Relaxed structures: FeCoNi

The amount of Zn in FeCoNi was varied, by putting it in place of one Fe atom in cells of 27 and 15 atoms. In each cell the atoms and the lattice relaxed.

Zn substituting for Fe in FeCoNi (I4mm), 11.1% Zn, spin-polarized, relaxed in PBEsol (VASP):
{"group": "I4mm", "cell": {"a": 7.375, "c": 10.616}, "sites": [["Co", "2a", 0, 0, 0.6695], ["Co", "8c", 0.168, 0.168, 0.1696], ["Co", "8d", 0, 0.3333, 0.6687], ["Fe", "8c", 0.1662, 0.1662, 0.4999], ["Fe", "8d", 0, 0.3364, 0.0009], ["Ni", "2a", 0, 0, 0.3315], ["Ni", "8c", 0.1687, 0.1687, 0.8296], ["Ni", "8d", 0, 0.3335, 0.3317], ["Zn", "2a", 0, 0, 0.9974]]}

Zn substituting for Fe in FeCoNi (I4mm), 20% Zn, spin-polarized, relaxed in PBEsol (VASP):
{"group": "I4", "cell": {"a": 5.5, "c": 10.646}, "sites": [["Co", "2a", 0, 0, 0.3296], ["Co", "8c", 0.0994, 0.3023, 0.8306], ["Fe", "8c", 0.0926, 0.2993, 0.4993], ["Ni", "2a", 0, 0, 0.6678], ["Ni", "8c", 0.1, 0.3023, 0.1701], ["Zn", "2a", 0, 0, 0.0024]]}
